Relaxed structures: TaNbC2

Biaxial strain was applied to TaNbC2 in the (0001) plane. Positive strain is tensile. The atoms and the rest of the lattice relaxed, so that the only stress is the imposed one.

TaNbC2 (P-6), -0.8% biaxial strain in the (0001) plane, relaxed in PBEsol (VASP):
{"group": "P-6", "cell": {"a": 5.201, "c": 6.04}, "sites": [["C", "3j", 0.0766, 0.3334, 0], ["C", "3k", 0.0797, 0.3333, 0.5], ["Nb", "1f", "2/3", "1/3", 0.5], ["Nb", "2g", 0, 0, 0.25], ["Ta", "1e", "2/3", "1/3", 0], ["Ta", "2h", "1/3", "2/3", 0.2499]]}

TaNbC2 (P-6), -1.6% biaxial strain in the (0001) plane, relaxed in PBEsol (VASP):
{"group": "P-6", "cell": {"a": 5.159, "c": 6.075}, "sites": [["C", "3j", 0.0793, 0.3333, 0], ["C", "3k", 0.0822, 0.3333, 0.5], ["Nb", "1f", "2/3", "1/3", 0.5], ["Nb", "2g", 0, 0, 0.25], ["Ta", "1e", "2/3", "1/3", 0], ["Ta", "2h", "1/3", "2/3", 0.2499]]}

TaNbC2 (P-6), -2.4% biaxial strain in the (0001) plane, relaxed in PBEsol (VASP):
{"group": "P-6", "cell": {"a": 5.117, "c": 6.109}, "sites": [["C", "3j", 0.082, 0.3332, 0], ["C", "3k", 0.0847, 0.3332, 0.5], ["Nb", "1f", "2/3", "1/3", 0.5], ["Nb", "2g", 0, 0, 0.25], ["Ta", "1e", "2/3", "1/3", 0], ["Ta", "2h", "1/3", "2/3", 0.2499]]}

TaNbC2 (P-6), -2.4% biaxial strain in the (0001) plane, other dimensions held, relaxed in PBEsol (VASP):
{"group": "P-6", "cell": {"a": 5.117, "c": 6.004}, "sites": [["C", "3j", 0.0805, 0.3331, 0], ["C", "3k", 0.0827, 0.3331, 0.5], ["Nb", "1f", "2/3", "1/3", 0.5], ["Nb", "2g", 0, 0, 0.2499], ["Ta", "1e", "2/3", "1/3", 0], ["Ta", "2h", "1/3", "2/3", 0.2499]]}
